Relaxed structures: Ga

Superlattices of Ga and Al were built with (001) interfaces. Each has n planes of Ga and then n of Al, and n was varied. Each stands free: its atoms and lattice relaxed, so the two kinds of layer share one in-plane lattice. The two pure crystals are given unstrained, in the same structure.

Ga (Cmcm), relaxed in WC (GPAW):
{"group": "Cmcm", "cell": {"a": 2.719, "b": 8.062, "c": 3.33}, "sites": [["Ga", "4c", 0, 0.1328, 0.25]]}

Ga (Cmcm), relaxed in SOGGA (VASP):
{"group": "Cmcm", "cell": {"a": 2.681, "b": 8.014, "c": 3.268}, "sites": [["Ga", "4c", 0, 0.1327, 0.25]]}

AlGa (Amm2), 1 + 1 superlattice, relaxed in r2SCAN (VASP):
{"group": "Amm2", "cell": {"a": 3.021, "b": 2.81, "c": 8.234}, "sites": [["Al", "2a", 0, 0, 0.1365], ["Ga", "2b", 0.5, 0, 0.8635]]}

AlGa (Amm2), 1 + 1 superlattice, relaxed in PBEsol (VASP):
{"group": "Amm2", "cell": {"a": 3.016, "b": 2.798, "c": 8.263}, "sites": [["Al", "2a", 0, 0, 0.1355], ["Ga", "2b", 0.5, 0, 0.8645]]}

AlGa (Amm2), 1 + 1 superlattice, relaxed in WC (GPAW):
{"group": "Amm2", "cell": {"a": 3.036, "b": 2.809, "c": 8.329}, "sites": [["Al", "2a", 0, 0, 0.1353], ["Ga", "2b", 0.5, 0, 0.8647]]}

AlGa (Amm2), 1 + 1 superlattice, relaxed in SOGGA (VASP):
{"group": "Amm2", "cell": {"a": 2.985, "b": 2.784, "c": 8.264}, "sites": [["Al", "2a", 0, 0, 0.1353], ["Ga", "2b", 0.5, 0, 0.8647]]}

AlGa (C2/m), 2 + 2 superlattice, relaxed in r2SCAN (VASP):
{"group": "C2/m", "cell": {"a": 8.339, "b": 2.805, "c": 6.015, "beta": 90.22}, "sites": [["Al", "4i", 0.1373, 0, 0.1246], ["Ga", "4i", 0.1347, 0, 0.6322]]}

AlGa (C2/m), 2 + 2 superlattice, relaxed in PBEsol (VASP) (doubtful: it relaxed to a cell whose proportions differ from the given one's by over 8%):
{"group": "C2/m", "cell": {"a": 8.758, "b": 2.774, "c": 5.757, "beta": 90.25}, "sites": [["Al", "4i", 0.1356, 0, 0.1256], ["Ga", "4i", 0.1316, 0, 0.63]]}

AlGa (Amm2), 3 + 3 superlattice, relaxed in r2SCAN (VASP):
{"group": "Amm2", "cell": {"a": 9.007, "b": 2.807, "c": 8.363}, "sites": [["Al", "2a", 0, 0, 0.1372], ["Al", "4c", 0.1611, 0, 0.8632], ["Ga", "2b", 0.5, 0, 0.8658], ["Ga", "4c", 0.3236, 0, 0.1353]]}

AlGa (Amm2), 3 + 3 superlattice, relaxed in PBEsol (VASP):
{"group": "Amm2", "cell": {"a": 8.796, "b": 2.774, "c": 8.62}, "sites": [["Al", "2a", 0, 0, 0.1361], ["Al", "4c", 0.1641, 0, 0.8648], ["Ga", "2b", 0.5, 0, 0.8679], ["Ga", "4c", 0.3278, 0, 0.1332]]}

AlGa (Amm2), 3 + 3 superlattice, relaxed in SOGGA (VASP) (doubtful: it relaxed to a cell whose proportions differ from the given one's by over 8%):
{"group": "Amm2", "cell": {"a": 8.626, "b": 2.761, "c": 8.69}, "sites": [["Al", "2a", 0, 0, 0.1355], ["Al", "4c", 0.1652, 0, 0.8651], ["Ga", "2b", 0.5, 0, 0.8683], ["Ga", "4c", 0.3295, 0, 0.133]]}

AlGa (C2/m), 4 + 4 superlattice, unstable to distortion according to a learned potential, relaxed in r2SCAN (VASP):
{"group": "C2/m", "cell": {"a": 8.359, "b": 2.807, "c": 12.055, "beta": 90.12}, "sites": [["Al", "4i", 0.1365, 0, 0.9413], ["Al", "4i", 0.1381, 0, 0.1812], ["Ga", "4i", 0.1341, 0, 0.6983], ["Ga", "4i", 0.1345, 0, 0.4338]]}

AlGa (C2/m), 4 + 4 superlattice, unstable to distortion according to a learned potential, relaxed in PBEsol (VASP):
{"group": "C2/m", "cell": {"a": 8.471, "b": 2.788, "c": 11.929, "beta": 90.07}, "sites": [["Al", "4i", 0.1358, 0, 0.94], ["Al", "4i", 0.1367, 0, 0.1838], ["Ga", "4i", 0.1331, 0, 0.435], ["Ga", "4i", 0.1333, 0, 0.695]]}

AlGa (C2/m), 4 + 4 superlattice, unstable to distortion according to a learned potential, relaxed in SOGGA (VASP):
{"group": "C2/m", "cell": {"a": 8.54, "b": 2.764, "c": 11.728, "beta": 90.06}, "sites": [["Al", "4i", 0.1353, 0, 0.9394], ["Al", "4i", 0.1363, 0, 0.1852], ["Ga", "4i", 0.1326, 0, 0.6931], ["Ga", "4i", 0.1329, 0, 0.4359]]}

Al (Cmcm), unstable to distortion according to a learned potential, relaxed in r2SCAN (VASP):
{"group": "Cmcm", "cell": {"a": 2.8, "b": 8.585, "c": 2.859}, "sites": [["Al", "4c", 0, 0.1365, 0.25]]}

Al (Cmcm), unstable to distortion according to a learned potential, relaxed in PBEsol (VASP):
{"group": "Cmcm", "cell": {"a": 2.796, "b": 8.648, "c": 2.867}, "sites": [["Al", "4c", 0, 0.1356, 0.25]]}

Al (Cmcm), unstable to distortion according to a learned potential, relaxed in WC (GPAW):
{"group": "Cmcm", "cell": {"a": 2.801, "b": 8.643, "c": 2.879}, "sites": [["Al", "4c", 0, 0.1357, 0.25]]}

Al (Cmcm), unstable to distortion according to a learned potential, relaxed in SOGGA (VASP):
{"group": "Cmcm", "cell": {"a": 2.786, "b": 8.649, "c": 2.849}, "sites": [["Al", "4c", 0, 0.1354, 0.25]]}
